Relaxed structures: Sr4PtPd

In Sr4PtPd, a fraction x of the Pd atoms was replaced by Au. Every composition used one cell of 12 atoms with 2 of these sites, and the atoms and the lattice relaxed.

Sr4PtPd (P-1), relaxed in PBEsol (our DFT code):
{"group": "P-1", "cell": {"a": 4.329, "b": 7.513, "c": 8.167, "alpha": 117.29, "beta": 105.29, "gamma": 90.04}, "sites": [["Pd", "1a", 0, 0, 0], ["Pt", "1e", 0.5, 0.5, 0], ["Sr", "2i", 0.1158, 0.7787, 0.2316], ["Sr", "2i", 0.3838, 0.7132, 0.7672]]}

Sr4PtPd (P-1), relaxed in GAM (VASP):
{"group": "P-1", "cell": {"a": 4.414, "b": 7.653, "c": 8.434, "alpha": 63.05, "beta": 74.89, "gamma": 90.0}, "sites": [["Pd", "1a", 0, 0, 0], ["Pt", "1e", 0.5, 0.5, 0], ["Sr", "2i", 0.1223, 0.7843, 0.7554], ["Sr", "2i", 0.376, 0.7039, 0.2481]]}

Sr8Pt2PdAu (P-1), relaxed in GAM (VASP):
{"group": "P-1", "cell": {"a": 8.453, "b": 8.473, "c": 8.873, "alpha": 105.07, "beta": 105.23, "gamma": 116.65}, "sites": [["Au", "1a", 0, 0, 0], ["Pd", "1b", 0, 0, 0.5], ["Pt", "1e", 0.5, 0.5, 0], ["Pt", "1h", 0.5, 0.5, 0.5], ["Sr", "2i", 0.0486, 0.3015, 0.832], ["Sr", "2i", 0.0506, 0.3, 0.3426], ["Sr", "2i", 0.4615, 0.2162, 0.6697], ["Sr", "2i", 0.4707, 0.2212, 0.1737]]}

Sr8Pt2PdAu (P-1), relaxed in r2SCAN (our DFT code):
{"group": "P-1", "cell": {"a": 8.389, "b": 8.391, "c": 8.819, "alpha": 105.11, "beta": 105.4, "gamma": 116.39}, "sites": [["Au", "1a", 0, 0, 0], ["Pd", "1b", 0, 0, 0.5], ["Pt", "1e", 0.5, 0.5, 0], ["Pt", "1h", 0.5, 0.5, 0.5], ["Sr", "2i", 0.0574, 0.2916, 0.8315], ["Sr", "2i", 0.0584, 0.2903, 0.3423], ["Sr", "2i", 0.452, 0.2231, 0.669], ["Sr", "2i", 0.461, 0.2286, 0.1727]]}

Sr8Pt2PdAu (P-1), relaxed in HSE06 (our DFT code):
{"group": "P-1", "cell": {"a": 8.411, "b": 8.418, "c": 8.883, "alpha": 105.06, "beta": 105.58, "gamma": 116.01}, "sites": [["Au", "1a", 0, 0, 0], ["Pd", "1b", 0, 0, 0.5], ["Pt", "1e", 0.5, 0.5, 0], ["Pt", "1h", 0.5, 0.5, 0.5], ["Sr", "2i", 0.0584, 0.2926, 0.8315], ["Sr", "2i", 0.0595, 0.2915, 0.3428], ["Sr", "2i", 0.4533, 0.2247, 0.67], ["Sr", "2i", 0.4626, 0.2304, 0.1739]]}

Sr4PtAu (P-1), relaxed in PBEsol (our DFT code):
{"group": "P-1", "cell": {"a": 4.392, "b": 7.65, "c": 8.229, "alpha": 117.43, "beta": 105.44, "gamma": 90.01}, "sites": [["Au", "1a", 0, 0, 0], ["Pt", "1e", 0.5, 0.5, 0], ["Sr", "2i", 0.1157, 0.7707, 0.2316], ["Sr", "2i", 0.3827, 0.7042, 0.7651]]}

Sr4PtAu (P-1), relaxed in GAM (VASP):
{"group": "P-1", "cell": {"a": 4.466, "b": 7.806, "c": 8.446, "alpha": 62.91, "beta": 74.76, "gamma": 89.99}, "sites": [["Au", "1a", 0, 0, 0], ["Pt", "1e", 0.5, 0.5, 0], ["Sr", "2i", 0.124, 0.7782, 0.7512], ["Sr", "2i", 0.3735, 0.6937, 0.2533]]}

Sr4PtAu (P-1), relaxed in r2SCAN (our DFT code):
{"group": "P-1", "cell": {"a": 4.452, "b": 7.751, "c": 8.38, "alpha": 117.28, "beta": 105.38, "gamma": 90.03}, "sites": [["Au", "1a", 0, 0, 0], ["Pt", "1e", 0.5, 0.5, 0], ["Sr", "2i", 0.1152, 0.7701, 0.2305], ["Sr", "2i", 0.3831, 0.7044, 0.7659]]}

Sr4PtAu (P-1), relaxed in HSE06 (our DFT code):
{"group": "P-1", "cell": {"a": 4.482, "b": 7.823, "c": 8.402, "alpha": 117.35, "beta": 105.39, "gamma": 90.05}, "sites": [["Au", "1a", 0, 0, 0], ["Pt", "1e", 0.5, 0.5, 0], ["Sr", "2i", 0.1147, 0.7683, 0.2301], ["Sr", "2i", 0.3833, 0.7029, 0.7657]]}
